Al4Te5S (Cm)

This crystal was built from Al2S3 (I41md) by replacing 83.3% of the S by Te in an ordered pattern.

The geometry is from HSE06 (VASP, 370 eV cutoff) under symmetry constraints. Single-point runs followed with G0W0@r2SCAN (VASP). Values from r2SCAN (VASP) follow a separate relaxation.

Computing times, on virtual CPUs of a shared Intel Xeon server
Method | k-points | One run
HSE06 (VASP) | 3×3×3 | 12 min on 6 CPUs
r2SCAN (VASP) | 5×5×5 | 4.7 min on 2 CPUs
r2SCAN+D4 (VASP) | 5×5×5 | 7.1 min on 1 CPU
OFR2 (VASP) | 5×5×5 | 61 min on 1 CPU
PBE0 (VASP) | 3×3×3 | 4.7 min on 8 CPUs
G0W0@r2SCAN (VASP) | 3×3×3 | 21 min on 16 CPUs
evGW0@r2SCAN (VASP) | 2×2×2 | 18 min on 16 CPUs
One run is the wall time to compute the 10-atom cell from scratch, at fixed geometry with those k-points, plus any analysis of its bands, orbitals and charges, which differs between methods. Semilocal runs correct the energies, forces and stresses of HSE06 (VASP) for a coarse k-mesh, and a single run's time leaves them out.

The G0W0@r2SCAN k-mesh misses a band edge, which was reached by a step of 0.17 eV along the r2SCAN bands. Spin-orbit coupling is left out of the properties listed below, though the crystal holds Te. The formation energy's elemental references include the S8 molecule.

The crystal is monoclinic (Cm). Its primitive cell in POSCAR format:
Al4Te5S
1.0
-4.0212 3.7978 5.8871
3.5477 -3.7978 5.5865
4.0212 3.7978 -5.8871
Al Te S
4 5 1
Direct
0.2171 0.997 0.2196
0.752 0.0169 0.2649
0.7774 0.997 0.7799
0.7545 0.4823 0.7278
0.617 0.5955 0.9785
0.3684 0.8502 0.4817
0.4666 0.2194 0.234
0.9825 0.2545 0.272
0.9854 0.2194 0.7528
0.9525 0.7413 0.7889

At 0 K, the machine-learned potential PET-OMat-S finds no imaginary vibration in a supercell of 80 atoms.

Property | Method and value
Band gap (eV) | HSE06 gives 2.21, G0W0@r2SCAN gives 2.67, r2SCAN gives 1.89
Formation energy (eV/atom) | HSE06 gives −0.666, r2SCAN gives −0.658
Volume per atom (Å³) | HSE06 gives 32.93, r2SCAN gives 32.98
Harmonic-mean electron mass (m_e) | r2SCAN gives 0.366

In HSE06 the gap is indirect; the valence edge is mainly Te p. The self-consistent evGW0@r2SCAN in the program VASP gives a band gap of 2.77 eV. PBEsol in the program VASP disagrees on the formation energy, giving −0.478 eV/atom.